CaZrP (P4/nmm)

The starting structure is a calculated one from the Alexandria database (agm002121186).

Structure relaxed by r2SCAN in our DFT code. Relaxed separately: PBEsol (our DFT code).

Computing times, on virtual CPUs of a shared Intel Xeon server
Method | k-points | One run
r2SCAN (our DFT code) | 9×9×5 | 61 s on 1 CPU
PBEsol (our DFT code) | 9×9×5 | 40 s on 1 CPU
r2SCAN+rVV10 (VASP) | 9×9×5 | not given
OFR2 (VASP) | 9×9×5 | not given
HSE06 (our DFT code) | 7×7×4 | 2.3 min on 2 CPUs
One run is the wall time to compute the 6-atom cell from scratch, at fixed geometry with those k-points, plus any analysis of its bands, orbitals and charges, which differs between methods.

The formation energy's elemental references include orthorhombic P. The plasma energy is the unscreened one, from the bands' slopes on the Fermi surface, which was sampled on a fine grid of its own, and not on the k-mesh. It is not the plasmon's energy, which is shifted by transitions between bands. Among metals that have been measured, Drude fits to optical data mostly come within 10% of such values for simple and noble metals. They are up to about 40% lower for transition metals and their compounds, and lower still for strongly correlated ones. The mean over directions is a root mean square, and can be far from the value in any one direction: here the values in the basal plane and along c differ by a factor of up to 5.1. In so anisotropic a metal, the value for the direction that conducts least is rough, and can be off twofold or more. The resistivity is only the part that phonons cause in a perfect, ordered crystal, by the Boltzmann equation with harmonic phonons and no thermal expansion. In tests, half of 74 compounds measured 1.1 to 2 times r2SCAN's value, or 1.2 to 2.1 times PBEsol's, in part from their defects. A quarter measured more, carbides often several times as much, and a few about a third less than was computed. The mean over directions is the inverse of the mean conductivity, and is near a polycrystal's value.

The crystal is tetragonal (P4/nmm). Its primitive cell in fractional coordinates:
a, b, c = 4.135, 4.135, 7.751 Å; α, β, γ = 90°, 90°, 90°
P 0.5 0 0.7496
P 0 0.5 0.2504
Ca 0.5 0 0.3521
Ca 0 0.5 0.6479
Zr 0 0 0
Zr 0.5 0.5 0

At 0 K, r2SCAN finds no imaginary vibration in a supercell of 108 atoms.

Formation energy (eV/atom): r2SCAN gives −1.076, PBEsol gives −0.999
Volume per atom (Å³): r2SCAN gives 22.09, PBEsol gives 21.42
Resistivity from phonons at 300 K (mean over directions), in μΩ cm: r2SCAN gives 18.9, PBEsol gives 20.3
Drude plasma energy (mean over directions), in eV: r2SCAN gives 3.02, PBEsol gives 3.03

It has no band gap in r2SCAN, and the states at the Fermi level are mainly Zr d. It has none in HSE06 either.